Computed properties of Fe5Pt4Ni7 (Pmmm)

The starting structure is that of PtNi3 (Pm-3m), with 5/12 of the Ni replaced by Fe in one ordered arrangement.

How was it computed?
The DFT code relaxed the cell in PBEsol, with the DFT code's soft PAW datasets, plane waves to 420 eV, Gaussian smearing of 0.1 eV. A copy was also relaxed with the machine-learned potential MACE-MPA-0, r2SCAN and the hybrid HSE06.

Computing times, on virtual CPUs of a shared AMD EPYC server
Method | k-points | One run
PBEsol | 9×9×2 | 66 s on 4 CPUs
r2SCAN | 9×9×2 | 91 s on 2 CPUs
HSE06 | 9×9×2 | 1.7 min on 16 CPUs
MACE-MPA-0 | n/a | under 1 s on 1 CPU
PBEsol+DMFT (w2dynamics) | 10×10×2 | not given
One run is the wall time to compute the 16-atom cell from scratch, at fixed geometry with those k-points, plus any analysis of its bands, orbitals and charges, which differs between methods. DMFT's k-points and times are for primitive cells, which can have fewer atoms, and one run covers its bands and all the iterations of its loop.

HSE06 tends to make a metal's bands too wide and its moments too large, so a GGA is often nearer to measurement. The density of states is a broadened average over interpolated bands, and can be 20% or more from the value at the Fermi level itself. The spins were started parallel, and another order may lie lower.

What does the calculation predict?
Property | PBEsol | MACE-MPA-0 | r2SCAN | HSE06
Formation energy (eV/atom) | −0.145 | −0.160 | −0.235 | −0.413
Bulk modulus (GPa) | 230 | 203 | 210 | n/a
Density of states within 0.4 eV of E_F (states/eV per atom) | 0.90 | n/a | 0.63 | 0.25
Shear modulus (GPa) | 109 | 92 | 94 | n/a

What is known of its stability?
At 0 K, PBEsol finds no imaginary vibration at the zone centre.

Where are the atoms?
The crystal is orthorhombic (Pmmm). Its primitive cell in extended XYZ format, in Å:
16
Lattice="3.6509 0 0 0 3.6199 0 0 0 14.5243" pbc="T T T"
Fe 1.825 0 10.885
Fe 1.825 1.81 12.714
Fe 1.825 0 3.64
Fe 1.825 1.81 1.811
Fe 1.825 0 7.262
Ni 0 1.81 10.886
Ni 1.825 1.81 9.066
Ni 1.825 0 0
Ni 0 1.81 0
Ni 0 1.81 3.638
Ni 0 1.81 7.262
Ni 1.825 1.81 5.458
Pt 0 0 9.073
Pt 0 0 12.716
Pt 0 0 1.808
Pt 0 0 5.452